Crystal record: HfSeHBr (R3m)

The starting structure is a calculated one from the Alexandria database (agm005189467).

Method
The geometry is from r2SCAN+D3(BJ) (VASP, 520 eV cutoff) under symmetry constraints. Single-point runs followed with G0W0@HSE06 (VASP). Values from rev-vdW-DF2 (VASP) follow a separate relaxation.

Computing times, on virtual CPUs of a shared Intel Xeon server
Method | k-points | One run
r2SCAN+D3(BJ) (VASP) | 12×12×12 | 3 min on 1 CPU
rev-vdW-DF2 (VASP) | 12×12×12 | 1.7 min on 1 CPU
r2SCAN+rVV10 (VASP) | 12×12×12 | 2.5 min on 2 CPUs
HSE06+D3(BJ) (VASP) | 7×7×7 | 9.9 min on 16 CPUs
DD-RSH-CAM (VASP) | 7×7×7 | 8.5 min on 16 CPUs
G0W0@HSE06 (VASP) | 5×5×5 | 19 min on 16 CPUs
evGW0@r2SCAN (VASP) | 5×5×5 | 19 min on 16 CPUs
RPA@r2SCAN (VASP) | n/a | 22 min on 8 CPUs
G0W0+BSE (VASP) | 9×9×9 | 20 min on 16 CPUs
One run is the wall time to compute the 4-atom cell from scratch, at fixed geometry with those k-points, plus any analysis of its bands, orbitals and charges, which differs between methods. One run of DD-RSH-CAM (VASP) leaves out the run for its permittivity. The time of a method with +BSE in its name includes its semilocal bands and screening, but not the run whose gap it borrows. The RPA's time for a cell covers about twenty starts of its program, on the primitive cell and several k-meshes, which count as one run.

The G0W0@HSE06 k-mesh misses a band edge, which was reached by a step of 0.30 eV along the r2SCAN+D3(BJ) bands. The formation energy's elemental references include the Br2 molecule.

Properties
Property | Method and value
Band gap (eV) | r2SCAN+D3(BJ) gives 2.25, G0W0@HSE06 gives 3.24, rev-vdW-DF2 gives 1.86
Formation energy (eV/atom) | r2SCAN+D3(BJ) gives −1.358, rev-vdW-DF2 gives −1.229
Volume per atom (Å³) | r2SCAN+D3(BJ) gives 18.60, rev-vdW-DF2 gives 18.63
Bulk modulus (GPa) | r2SCAN+D3(BJ) gives 44, rev-vdW-DF2 gives 43
Harmonic-mean electron mass (m_e) | r2SCAN+D3(BJ) gives 0.647

In r2SCAN+D3(BJ) the gap is indirect; the conduction edge is mainly Hf d. The self-consistent evGW0@r2SCAN in the program VASP gives a band gap of 3.27 eV. VdW-DF2 in the program VASP disagrees on the volume per atom, giving 20.78 Å³. Excitons were added by the Bethe-Salpeter equation (G0W0+BSE, in VASP), on r2SCAN bands moved rigidly to the gap of G0W0@HSE06. In tests, such excitons' binding energies lay 10 to 90% above those of published calculations. The ions are held still. In a polar crystal their screening weakens the real binding, at times severalfold if it is well under 1 eV. The equation's k-mesh and limited bands can put its refractive index 5% off, or 10% near the absorption edge. Too narrow a borrowed gap puts the excitons too low by as much, and an index too high. In G0W0+BSE, the lowest direct exciton's binding energy is 0.29 eV, the lowest bright exciton's energy is 3.25 eV and the mean refractive index at 589 nm is 2.83. The binding energy counts from the smallest direct gap, and that exciton is bright.

Stability
At 0 K, rev-vdW-DF2 finds no imaginary vibration at the zone centre. The RPA's numerical error is about 5 meV per atom in a crystal with a clear gap and 15 in one without, or at times three times that, so it doesn't resolve smaller differences. In RPA@r2SCAN (VASP), at the r2SCAN+D3(BJ) geometry, this crystal's formation energy from the elements is −1.245 eV/atom.

Structure
{"space_group": "R3m (No. 160, hexagonal axes)", "abc_angstrom": [3.553, 3.553, 20.424], "angles": [90, 90, 120], "sites": [["H", "3a", 0, 0, 0.3382], ["Se", "3a", 0, 0, 0.5833], ["Br", "3a", 0, 0, 0.7602], ["Hf", "3a", 0, 0, 0.9997]]}